Crystal record: Pd2Au8Ag (C2/m)

The starting structure is a calculated one from the Alexandria database (agm005846990).

r2SCAN: meta-GGA DFT (VASP), gave the structure
PET-OMat-S: machine-learned potential, relaxed for itself

Computing times, on virtual CPUs of a shared Intel Xeon server
Method | k-points | One run
r2SCAN (VASP) | 8×5×8 | not given
r2SCAN (GPAW) | 8×5×8 | 13 min on 8 CPUs
HLE17 (VASP) | 8×5×8 | not given
PET-OMat-S | n/a | under 1 s on 1 CPU
One run is the wall time to compute the 11-atom cell from scratch, at fixed geometry with those k-points, plus any analysis of its bands, orbitals and charges, which differs between methods.

The density of states is a broadened average over interpolated bands, and can be 20% or more from the value at the Fermi level itself.

Monoclinic, C2/m (No. 12), with a = 14.657 Å, b = 4.096 Å, c = 6.480 Å, β = 105.8°
Pd 4i (0.2730, 0, 0.363)
Ag 2a (0, 0, 0)
Au 4i (0.0940, 0, 0.457), 4i (0.8173, 0, 0.089), 4i (0.6385, 0, 0.189), 4i (0.4534, 0, 0.272)

Method | Formation energy (eV/atom) | Volume per atom (Å³) | Bulk modulus (GPa) | Density of states within 0.4 eV of E_F (states/eV per atom)
r2SCAN | −0.084 | 17.02 | n/a | 0.30
PET-OMat-S | −0.087 | 17.37 | 136 | n/a

It has no band gap in r2SCAN, and the states at the Fermi level are mainly Pd d and Au d.

At 0 K, PET-OMat-S finds no imaginary vibration in a supercell of 44 atoms.